Monoclinic La2Zn3Hg3Si2 from first principles

This crystal was modelled from LaZn3Si (I4mm) by replacing 50% of the Zn by Hg in an ordered pattern.

How was it computed?
Structure relaxed by r2SCAN in our DFT code. Relaxed separately: the hybrid HSE06 (our DFT code) and PBEsol (our DFT code).

Computing times, on virtual CPUs of a shared Intel Xeon server
Method | k-points | One run
r2SCAN (our DFT code) | 6×5×6 | 2.5 min on 2 CPUs
PBEsol (our DFT code) | 6×5×6 | 2.4 min on 1 CPU
r2SCAN+SOC (our DFT code) | 6×5×6 | 2.3 min on 6 CPUs
HSE06 (our DFT code) | 6×5×6 | 2.2 min on 8 CPUs
One run is the wall time to compute the 10-atom cell from scratch, at fixed geometry with those k-points, plus any analysis of its bands, orbitals and charges, which differs between methods.

HSE06 tends to make a metal's bands too wide and its moments too large, so a GGA is often nearer to measurement. The density of states is a broadened average over interpolated bands, and can be 20% or more from the value at the Fermi level itself.

Where are the atoms?
data_La2Zn3Hg3Si2
_symmetry_space_group_name_H-M 'C2'
_symmetry_Int_Tables_number 5
_cell_length_a 6.172
_cell_length_b 11
_cell_length_c 6.198
_cell_angle_alpha 90
_cell_angle_beta 90.3
_cell_angle_gamma 90
loop_
_atom_site_label
_atom_site_fract_x
_atom_site_fract_y
_atom_site_fract_z
Si1 0.2561 0.6511 0.2421
Zn1 0.2338 0.8672 0.2322
Zn2 0 0.0109 0
Hg1 0 0.4944 0.5
Hg2 0 0.5023 0
Hg3 0 0.001 0.5
La1 0.2475 0.2522 0.2519

What does the calculation predict?
Formation energy (eV/atom): r2SCAN gives −0.420, HSE06 gives −0.440, PBEsol gives −0.436
Volume per atom (Å³): r2SCAN gives 21.04, HSE06 gives 21.13, PBEsol gives 20.33
Bulk modulus (GPa): PBEsol gives 85
Density of states within 0.4 eV of E_F (states/eV per atom): r2SCAN gives 0.27, HSE06 gives 0.22, PBEsol gives 0.29

It has no band gap in r2SCAN. It has none in HSE06 either. The machine-learned potential SevenNet-0 disagrees on the bulk modulus, giving 60 GPa. TM in the program VASP has no result, as its relaxation didn't settle in 14 steps.

What is known of its stability?
At 0 K, r2SCAN finds no imaginary vibration at the zone centre. Its r2SCAN energy of mixing from LaZn3Si and LaHg3Si in the I4mm structure is −17 meV/atom.